Relaxed structures: Hf3ZrMo2N6

In Hf3ZrMo2N6, one Zr atom in 4 was replaced by Na, Nb or Pb. All runs used one cell of 48 atoms, in which the atoms and the lattice relaxed.

Hf3ZrMo2N6 (R3), relaxed in PBEsol:
{"group": "R3", "cell": {"a": 5.186, "c": 17.234}, "sites": [["Hf", "3a", 0, 0, 0.0001], ["Hf", "3a", 0, 0, 0.4998], ["Hf", "3a", 0, 0, 0.6683], ["Mo", "3a", 0, 0, 0.1666], ["Mo", "3a", 0, 0, 0.8336], ["N", "9b", 0.0049, 0.6697, 0.7521], ["N", "9b", 0.0057, 0.3357, 0.5812], ["Zr", "3a", 0, 0, 0.3315]]}

Na substituting for Zr in Hf3ZrMo2N6 (R3), 1 in 4, relaxed in r2SCAN:
{"group": "R3", "cell": {"a": 10.625, "c": 16.888}, "sites": [["Hf", "3a", 0, 0, 0.1687], ["Hf", "3a", 0, 0, 0.5028], ["Hf", "3a", 0, 0, 0.9935], ["Hf", "9b", 0.0033, 0.501, 0.4997], ["Hf", "9b", 0.1646, 0.3344, 0.3334], ["Hf", "9b", 0.1658, 0.3358, 0.5035], ["Mo", "3a", 0, 0, 0.3323], ["Mo", "3a", 0, 0, 0.6695], ["Mo", "9b", 0.0037, 0.5215, 0.6653], ["Mo", "9b", 0.1458, 0.8091, 0.6674], ["N", "9b", 0.0018, 0.1766, 0.9215], ["N", "9b", 0.0047, 0.1667, 0.5862], ["N", "9b", 0.0077, 0.3335, 0.748], ["N", "9b", 0.0081, 0.6746, 0.2464], ["N", "9b", 0.0082, 0.8403, 0.4179], ["N", "9b", 0.1589, 0.6716, 0.417], ["N", "9b", 0.1632, 0.1613, 0.0825], ["N", "9b", 0.1691, 0.0071, 0.2494], ["Na", "3a", 0, 0, 0.8301], ["Zr", "9b", 0.1649, 0.3364, 0.1627]]}

Na substituting for Zr in Hf3ZrMo2N6 (R3), 1 in 4, relaxed in PBEsol:
{"group": "R3", "cell": {"a": 10.435, "c": 17.044}, "sites": [["Hf", "3a", 0, 0, 0.1659], ["Hf", "3a", 0, 0, 0.5025], ["Hf", "3a", 0, 0, 0.9924], ["Hf", "9b", 0.0002, 0.4984, 0.0003], ["Hf", "9b", 0.166, 0.3352, 0.5027], ["Hf", "9b", 0.1664, 0.3341, 0.833], ["Mo", "3a", 0, 0, 0.3331], ["Mo", "3a", 0, 0, 0.67], ["Mo", "9b", 0.0033, 0.515, 0.334], ["Mo", "9b", 0.1563, 0.8204, 0.9991], ["N", "9b", 0.0004, 0.6633, 0.916], ["N", "9b", 0.0024, 0.1796, 0.9219], ["N", "9b", 0.0038, 0.1658, 0.5872], ["N", "9b", 0.0055, 0.84, 0.4169], ["N", "9b", 0.0067, 0.3349, 0.7464], ["N", "9b", 0.1594, 0.6701, 0.4162], ["N", "9b", 0.1657, 0.1637, 0.079], ["N", "9b", 0.1666, 0.0055, 0.2517], ["Na", "3a", 0, 0, 0.8311], ["Zr", "9b", 0.1652, 0.3334, 0.164]]}

Nb substituting for Zr in Hf3ZrMo2N6 (R3), 1 in 4, relaxed in r2SCAN:
{"group": "R3", "cell": {"a": 10.488, "c": 17.174}, "sites": [["Hf", "3a", 0, 0, 0.0006], ["Hf", "3a", 0, 0, 0.1704], ["Hf", "3a", 0, 0, 0.501], ["Hf", "9b", 0.0008, 0.4994, 0.9991], ["Hf", "9b", 0.0065, 0.5022, 0.4999], ["Hf", "9b", 0.1682, 0.3403, 0.5021], ["Mo", "3a", 0, 0, 0.3335], ["Mo", "3a", 0, 0, 0.6667], ["Mo", "9b", 0.0005, 0.5156, 0.3337], ["Mo", "9b", 0.0006, 0.5163, 0.6667], ["N", "9b", 0.0002, 0.6633, 0.9142], ["N", "9b", 0.002, 0.1678, 0.9203], ["N", "9b", 0.0033, 0.1674, 0.5843], ["N", "9b", 0.0054, 0.3338, 0.746], ["N", "9b", 0.0059, 0.8378, 0.418], ["N", "9b", 0.1676, 0.164, 0.7493], ["N", "9b", 0.1678, 0.1639, 0.0836], ["N", "9b", 0.1691, 0.4968, 0.9175], ["Nb", "3a", 0, 0, 0.8328], ["Zr", "9b", 0.1642, 0.334, 0.1636]]}

Nb substituting for Zr in Hf3ZrMo2N6 (R3), 1 in 4, relaxed in PBEsol:
{"group": "R3", "cell": {"a": 10.335, "c": 17.255}, "sites": [["Hf", "3a", 0, 0, 0.0001], ["Hf", "3a", 0, 0, 0.1687], ["Hf", "3a", 0, 0, 0.5004], ["Hf", "9b", 0.0001, 0.4996, 0.9994], ["Hf", "9b", 0.004, 0.5014, 0.4999], ["Hf", "9b", 0.1683, 0.3373, 0.5013], ["Mo", "3a", 0, 0, 0.3335], ["Mo", "3a", 0, 0, 0.667], ["Mo", "9b", 0.0001, 0.5047, 0.3337], ["Mo", "9b", 0.0005, 0.5053, 0.6668], ["N", "9b", 0.0004, 0.3362, 0.4134], ["N", "9b", 0.0005, 0.6658, 0.5844], ["N", "9b", 0.0009, 0.1674, 0.9189], ["N", "9b", 0.002, 0.8358, 0.4151], ["N", "9b", 0.0028, 0.1668, 0.5853], ["N", "9b", 0.1652, 0.165, 0.7484], ["N", "9b", 0.1683, 0.6701, 0.7486], ["N", "9b", 0.1686, 0.498, 0.919], ["Nb", "3a", 0, 0, 0.8328], ["Zr", "9b", 0.1661, 0.3334, 0.1649]]}

Pb substituting for Zr in Hf3ZrMo2N6 (R3), 1 in 4, relaxed in r2SCAN:
{"group": "R3", "cell": {"a": 10.561, "c": 17.269}, "sites": [["Hf", "3a", 0, 0, 0.1683], ["Hf", "3a", 0, 0, 0.5003], ["Hf", "3a", 0, 0, 0.9999], ["Hf", "9b", 0.0005, 0.4989, 0.5006], ["Hf", "9b", 0.0041, 0.4957, 0.9991], ["Hf", "9b", 0.1669, 0.3386, 0.5022], ["Mo", "3a", 0, 0, 0.3328], ["Mo", "3a", 0, 0, 0.6619], ["Mo", "9b", 0.0027, 0.5212, 0.3328], ["Mo", "9b", 0.1511, 0.8142, 0.9996], ["N", "9b", 0.0024, 0.3415, 0.4153], ["N", "9b", 0.0033, 0.1869, 0.9337], ["N", "9b", 0.0045, 0.1675, 0.5834], ["N", "9b", 0.0053, 0.6719, 0.2478], ["N", "9b", 0.0088, 0.8411, 0.4187], ["N", "9b", 0.1509, 0.6723, 0.408], ["N", "9b", 0.1674, 0.008, 0.2498], ["N", "9b", 0.1676, 0.1645, 0.0813], ["Pb", "3a", 0, 0, 0.8295], ["Zr", "9b", 0.0004, 0.4983, 0.83]]}

Pb substituting for Zr in Hf3ZrMo2N6 (R3), 1 in 4, relaxed in PBEsol:
{"group": "R3", "cell": {"a": 10.417, "c": 17.33}, "sites": [["Hf", "3a", 0, 0, 0.1674], ["Hf", "3a", 0, 0, 0.4997], ["Hf", "3a", 0, 0, 0.9998], ["Hf", "9b", 0.0033, 0.4955, 0.999], ["Hf", "9b", 0.1661, 0.3339, 0.8339], ["Hf", "9b", 0.1662, 0.3358, 0.5017], ["Mo", "3a", 0, 0, 0.3326], ["Mo", "3a", 0, 0, 0.6628], ["Mo", "9b", 0.0046, 0.5152, 0.3335], ["Mo", "9b", 0.157, 0.8193, 0.9998], ["N", "9b", 0.0003, 0.6644, 0.9169], ["N", "9b", 0.0005, 0.3392, 0.4142], ["N", "9b", 0.0029, 0.1872, 0.9318], ["N", "9b", 0.0043, 0.166, 0.585], ["N", "9b", 0.0061, 0.8397, 0.4164], ["N", "9b", 0.1517, 0.6705, 0.408], ["N", "9b", 0.1668, 0.0075, 0.2513], ["N", "9b", 0.1681, 0.6697, 0.7468], ["Pb", "3a", 0, 0, 0.8309], ["Zr", "9b", 0.0004, 0.4991, 0.8308]]}
